Crystal record: BaSr4SnS6 (C2/m)

This crystal was built from Ba5SnS6 (C2/m) by replacing 80% of the Ba by Sr in an ordered pattern.

Structure relaxed by HSE06 in the program VASP. Relaxed separately: r2SCAN (VASP), the machine-learned potential PET-MAD-S 1.6 and PBEsol (VASP).

Computing times, on virtual CPUs of a shared Intel Xeon server
Method | k-points | One run
HSE06 (VASP) | 2×2×2 | 5.7 min on 8 CPUs
PBEsol (VASP) | 4×4×4 | 4.3 min on 2 CPUs
r2SCAN (VASP) | 4×4×4 | 3.7 min on 6 CPUs
PET-MAD-S 1.6 | n/a | under 1 s on 1 CPU
One run is the wall time to compute the 12-atom cell from scratch, at fixed geometry with those k-points, plus any analysis of its bands, orbitals and charges, which differs between methods. Semilocal runs correct the energies, forces and stresses of HSE06 (VASP) for a coarse k-mesh, and a single run's time leaves them out.

The formation energy's elemental references include the S8 molecule. The HSE06 k-mesh is coarse, which can put its gap about 0.05 eV off.

Property | HSE06 | r2SCAN | PET-MAD-S 1.6 | PBEsol
Band gap (eV) | 2.68 | 2.26 | n/a | 1.75
Formation energy (eV/atom) | −1.956 | −2.095 | −2.132 | −1.874
Volume per atom (Å³) | 28.03 | 28.17 | 28.06 | 27.16
Bulk modulus (GPa) | n/a | n/a | 51 | n/a

In HSE06 the gap is indirect; the valence edge is mainly S p and Sn s; the conduction edge is mainly Sr d.

At 0 K, PET-MAD-S 1.6 finds no imaginary vibration at the zone centre. Its HSE06 energy of mixing from Ba5SnS6 and Sr5SnS6 in the C2/m structure is +8 meV/atom.

The crystal is monoclinic (C2/m). Its primitive cell in fractional coordinates:
a, b, c = 7.451, 7.451, 7.432 Å; α, β, γ = 99.58°, 99.58°, 120.13°
S 0.2581 0.2581 0.7432
S 0.7419 0.7419 0.2568
S 0.9126 0.5732 0.7448
S 0.0874 0.4268 0.2552
S 0.4268 0.0874 0.2552
S 0.5732 0.9126 0.7448
Sn 0.5 0.5 0.5
Ba 0 0 0
Sr 0.6656 0.3344 0
Sr 0.3344 0.6656 0
Sr 0.8333 0.1667 0.5
Sr 0.1667 0.8333 0.5

Ba has 6 S at 3.10 to 3.13 Å; Sr has 6 S at 2.97 to 3.06 Å; Sn has 6 S at 2.94 to 3.03 Å.